SVO4F (Pnma)

The starting structure is that of YSO4F (Pnma), with Y replaced by V.

Method
VASP relaxed the atoms and the lattice in PBE+U, with PBE PAW potentials (O, F, S, V_pv), a 520 eV cutoff, Gaussian smearing of 0.05 eV, U = 3.25 eV on V d and 3×4×3 k-points along the computed cell's own vectors. r2SCAN was run once at that geometry, with no U, from the same starting spins. The spins are collinear and spin–orbit coupling is left out, so no moment has an orbital part. An atom's moment is the part within a sphere round it, so the atoms' moments needn't add up to the cell's. In a test, such moments on V to Ni lay typically 0.2 to 0.4 μB from measured ordered moments. In a test, a search of spin orders like the one below ended with antiparallel spins for three in four known antiferromagnets, and with parallel ones for seven in eight ferromagnets.

Computing times, on virtual CPUs of a shared Intel Xeon server
Method | k-points | Work | Runs | Total CPU time
PBE+U (VASP) | 3×4×3 | 1 cell of 28 atoms, relaxed | 8 | 16 h
r2SCAN (VASP) | 3×4×3 | 1 cell of 28 atoms, fixed geometry | 1 | 79 min
A total includes any relaxation, mostly from another method's geometry, and further runs for band edges, spin states, other properties or references, whose cells and meshes can differ.

The atoms moved far, or the cell changed much in shape, as it relaxed. So its bonds may not be those of the starting structure. The PBE+U formation energy is against the pure elements, each relaxed by the same method but with no U on V. It includes the fitted corrections of Wang et al. (2021) that the Materials Project uses: −0.687 eV for each O, −0.462 eV for each F and −1.700 eV for each V. In a test on known compounds, such values lay typically 0.05 eV per atom from measured enthalpies, and over 0.18 in one case of ten. It doesn't show whether the crystal is stable against other compounds.

Results
Property | Method and value
Net spin moment of the 28-atom cell | PBE+U gives 8.00 μB, r2SCAN gives 7.99 μB
Formation energy | PBE+U gives −2.314 eV/atom
Volume | PBE+U gives 12.87 Å³ per atom

In PBE+U the state given has parallel spins, and a gap at the computed k-points. Its spins started with sizes of 3 μB on V. The crystal was first relaxed from a start with parallel spins, and two other patterns of signs were then tried at that geometry. The first state is the one given. The nearest other had antiparallel spins that cancel, and lay within 1 meV per atom of V of it, above or below. So small a difference leaves the true order open. The relaxation kept the symmetry of the atoms and their starting spins. Any distortions of under 0.02 Å were then averaged out.

Structure
The crystal is orthorhombic, Pnma (No. 62), with a = 7.519 Å, b = 6.384 Å, c = 7.509 Å. These and the sites are of the conventional cell, and the computed one has 28 atoms.

Element | Site | Position | Spin moment in PBE+U (μB) | Spin moment in r2SCAN (μB)
O | 4c | 0.0341, 3/4, 0.4854 | 0.01 | 0.01
O | 4c | 0.2066, 3/4, 0.0049 | 0.00 | 0.00
O | 8d | 0.1384, 0.0652, 0.7394 | −0.01 | −0.01
F | 4c | 0.1224, 1/4, 0.1679 | 0.00 | 0.00
S | 4c | 0.1333, 1/4, 0.6196 | 0.01 | 0.01
V | 4c | 0.3764, 1/4, 0.2445 | 1.90 | 1.87